Orthorhombic BaLa from first principles

BaLa was modelled from BaSr (Cmmm) by replacing Sr by La.

r2SCAN: meta-GGA DFT (our DFT code), gave the structure
HSE06: hybrid DFT (our DFT code), relaxed for itself

Computing times, on virtual CPUs of a shared AMD EPYC server
Method | k-points | One run
r2SCAN (our DFT code) | 9×9×5 | 27 s on 1 CPU
r2SCAN+D3(BJ) (our DFT code) | 9×9×5 | 14 s on 1 CPU
HSE06 (our DFT code) | 7×7×4 | 33 s on 2 CPUs
One run is the wall time to compute the 2-atom cell from scratch, at fixed geometry with those k-points, plus any analysis of its bands, orbitals and charges, which differs between methods.

A machine-learned potential finds that this structure, once disturbed, distorts and gains at least 66 meV per atom. The plasma energy is the unscreened one, from the bands' slopes on the Fermi surface, which was sampled on a fine grid of its own, and not on the k-mesh. It is not the plasmon's energy, which is shifted by transitions between bands. Among metals that have been measured, Drude fits to optical data mostly come within 10% of such values for simple and noble metals. They are up to about 40% lower for transition metals and their compounds, and lower still for strongly correlated ones. The mean over directions is a root mean square. The product ρλ of resistivity and mean free path follows from the Fermi surface alone, which was sampled on a fine grid of its own, and not on the k-mesh. It assumes one mean free path λ for all electrons, and gives neither ρ nor λ by itself. The smaller it is, the less resistivity a thin film's or wire's surfaces add. As a guide to real films it is rough: among metals that have been measured, fits to resistivity against thickness match it for some, and are larger for most, at times tenfold. The mean over directions is a harmonic one. HSE06 tends to make a metal's bands too wide and its moments too large, so a GGA is often nearer to measurement.

Method | Formation energy (eV/atom) | Volume per atom (Å³) | Drude plasma energy (mean over directions), in eV | Resistivity times mean free path, ρλ (mean over directions), in 10⁻¹⁶ Ω m²
r2SCAN | 0.214 | 47.76 | 3.32 | 18.2
HSE06 | 0.218 | 48.87 | n/a | n/a

It has no band gap in r2SCAN, and the states at the Fermi level are mainly La d and Ba d. It has none in HSE06 either. Local-orbital WC in the program SIESTA disagrees on the volume per atom, giving 42.12 Å³. PBEsol in our DFT code disagrees on the volume per atom, giving 42.65 Å³.

At 0 K, r2SCAN finds no imaginary vibration at the zone centre, though PBEsol in our DFT code finds it unstable, with imaginary vibration at the zone centre (down to 34i cm⁻¹). In r2SCAN it is unstable against its elements.

data_BaLa
_symmetry_space_group_name_H-M 'Cmmm'
_symmetry_Int_Tables_number 65
_cell_length_a 4.475
_cell_length_b 6.408
_cell_length_c 6.662
_cell_angle_alpha 90
_cell_angle_beta 90
_cell_angle_gamma 90
loop_
_atom_site_label
_atom_site_fract_x
_atom_site_fract_y
_atom_site_fract_z
La1 0 0.5 0.5
Ba1 0 0 0